Hexagonal HfTiSi from first principles

This crystal was modelled from ZrTiSi (P-62m) by replacing Zr by Hf.

Structure relaxed by r2SCAN in our DFT code. Relaxed separately: the hybrid HSE06 (our DFT code) and PBEsol (our DFT code).

Computing times, on virtual CPUs of a shared AMD EPYC server
Method | k-points | One run
r2SCAN (our DFT code) | 5×5×9 | 51 s on 1 CPU
PBEsol (our DFT code) | 5×5×9 | 30 s on 1 CPU
r2SCAN+rVV10 (our DFT code) | 5×5×9 | 27 s on 1 CPU
mBEEF (VASP) | 5×5×9 | not given
HSE06 (our DFT code) | 5×5×9 | 67 s on 6 CPUs
HISS (our DFT code) | 5×5×9 | 70 s on 6 CPUs
PBEsol+DMFT (w2dynamics) | 10×6×6 | not given
One run is the wall time to compute the 9-atom cell from scratch, at fixed geometry with those k-points, plus any analysis of its bands, orbitals and charges, which differs between methods. DMFT's k-points and times are for primitive cells, which can have fewer atoms, and one run covers its bands and all the iterations of its loop.

The resistivity is only the part that phonons cause in a perfect, ordered crystal, by the Boltzmann equation with harmonic phonons and no thermal expansion. In tests, half of 74 compounds measured 1.1 to 2 times r2SCAN's value, or 1.2 to 2.1 times PBEsol's, in part from their defects. A quarter measured more, carbides often several times as much, and a few about a third less than was computed. Spin-orbit coupling is left out, and can matter with Hf: in tests with Ta, W, Re, Ir and Pt, leaving it out put the resistivity 4 to 36% low. The mean over directions is the inverse of the mean conductivity, and is near a polycrystal's value. HSE06 tends to make a metal's bands too wide and its moments too large, so a GGA is often nearer to measurement.

The crystal is hexagonal (P-62m). Its primitive cell in extended XYZ format, in Å:
9
Lattice="6.9785 0 0 -3.4892 6.0436 0 0 0 3.6507" pbc="T T T"
Si 0 0 0
Si 3.489 2.015 1.825
Si 0 4.029 1.825
Ti -0.869 1.506 1.825
Ti 1.739 0 1.825
Ti 2.62 4.538 1.825
Hf -2.074 3.592 0
Hf 4.148 0 0
Hf 1.415 2.452 0

At 0 K, r2SCAN finds no imaginary vibration in a supercell of 144 atoms.

Formation energy (eV/atom): r2SCAN gives −0.804, HSE06 gives −0.828, PBEsol gives −0.813
Volume per atom (Å³): r2SCAN gives 17.11, HSE06 gives 17.08, PBEsol gives 16.77
Resistivity from phonons at 300 K (mean over directions), in μΩ cm: r2SCAN gives 27.6, PBEsol gives 26.6
Bulk modulus (GPa): PBEsol gives 153

It has no band gap in r2SCAN, and the states at the Fermi level are mainly Ti d and Hf d. It has none in HSE06 or HISS either. Dynamical mean-field theory (PBEsol+DMFT in w2dynamics; U = 3.7 eV and J = 0.57 eV on Ti d) describes the paramagnet at 600 K. Such results depend on U and J. The paramagnet is a Fermi liquid. It has a mass enhancement of 1.1 and no large unscreened d moment.